Relaxed structures: MgPbSSe

In MgPbSSe, every Mg atom was replaced by Zn, Cd, Sn or Hg. Each began in the structure of MgPbSSe, and the atoms and the lattice relaxed within its symmetry.

ZnPbSSe (R3m), unstable to distortion according to a learned potential, relaxed in PBE (VASP):
{"group": "R3m", "cell": {"a": 3.95, "c": 24.32}, "sites": [["Pb", "3a", 0, 0, 0.9892], ["S", "3a", 0, 0, 0.7857], ["Se", "3a", 0, 0, 0.2547], ["Zn", "3a", 0, 0, 0.4704]]}

SnPbSSe (R3m), relaxed in PBE (VASP):
{"group": "R3m", "cell": {"a": 4.267, "c": 20.915}, "sites": [["Pb", "3a", 0, 0, 0.9972], ["S", "3a", 0, 0, 0.2468], ["Se", "3a", 0, 0, 0.7522], ["Sn", "3a", 0, 0, 0.5038]]}

HgPbSSe (R3m), unstable to distortion according to a learned potential, relaxed in PBE (VASP) (doubtful):
{"group": "R3m", "cell": {"a": 4.212, "c": 20.208}, "sites": [["Hg", "3a", 0, 0, 0.4984], ["Pb", "3a", 0, 0, 0.9938], ["S", "3a", 0, 0, 0.2478], ["Se", "3a", 0, 0, 0.76]]}

CdPbSSe (R3m), held on the lattice of MgPbSSe, relaxed in PBE (VASP):
{"group": "R3m", "cell": {"a": 4.036, "c": 20.296}, "sites": [["Cd", "3a", 0, 0, 0.5042], ["Pb", "3a", 0, 0, 0.9974], ["S", "3a", 0, 0, 0.2408], ["Se", "3a", 0, 0, 0.7576]]}
